Relaxed structures: CdGa2S4

A uniaxial stress strained CdGa2S4 along [100]. Positive strain is tensile. The atoms and the rest of the lattice relaxed, so that the only stress is the imposed one.

CdGa2S4 (I-4), -3% uniaxial strain along [100], relaxed in PBEsol (GPAW):
{"group": "C2", "cell": {"a": 7.707, "b": 10.419, "c": 5.354, "beta": 133.87}, "sites": [["Cd", "2a", 0, 0.0029, 0], ["Ga", "2a", 0, 0.4979, 0], ["Ga", "2b", 0, 0.7506, 0.5], ["S", "4c", 0.2287, 0.3621, 0.9854], ["S", "4c", 0.2378, 0.6372, 0.462]]}

CdGa2S4 (I-4), -1.5% uniaxial strain along [100], relaxed in PBEsol (GPAW):
{"group": "C2", "cell": {"a": 7.756, "b": 10.345, "c": 5.437, "beta": 134.45}, "sites": [["Cd", "2a", 0, 0.0015, 0], ["Ga", "2a", 0, 0.4989, 0], ["Ga", "2b", 0, 0.7503, 0.5], ["S", "4c", 0.2284, 0.3623, 0.9876], ["S", "4c", 0.2381, 0.6374, 0.4644]]}

CdGa2S4 (I-4), +1.5% uniaxial strain along [100], relaxed in PBEsol (GPAW):
{"group": "C2", "cell": {"a": 7.852, "b": 10.198, "c": 5.506, "beta": 134.48}, "sites": [["Cd", "2a", 0, 0.9985, 0], ["Ga", "2a", 0, 0.5011, 0], ["Ga", "2b", 0, 0.2497, 0.5], ["S", "4c", 0.2303, 0.6376, 0.9919], ["S", "4c", 0.2359, 0.3628, 0.4642]]}

CdGa2S4 (I-4), +3% uniaxial strain along [100], relaxed in PBEsol (GPAW):
{"group": "C2", "cell": {"a": 7.9, "b": 10.127, "c": 5.494, "beta": 133.98}, "sites": [["Cd", "2a", 0, 0.997, 0], ["Ga", "2a", 0, 0.5022, 0], ["Ga", "2b", 0, 0.2495, 0.5], ["S", "4c", 0.2323, 0.6375, 0.994], ["S", "4c", 0.2333, 0.3631, 0.4619]]}

CdGa2S4 (I-4), +3% uniaxial strain along [100], other dimensions held, relaxed in PBEsol (GPAW):
{"group": "C2", "cell": {"a": 7.924, "b": 10.272, "c": 5.519, "beta": 134.15}, "sites": [["Cd", "2a", 0, 0.0024, 0], ["Ga", "2a", 0, 0.4981, 0], ["Ga", "2b", 0, 0.7504, 0.5], ["S", "4c", 0.2315, 0.6356, 0.0007], ["S", "4c", 0.2339, 0.3639, 0.4697]]}
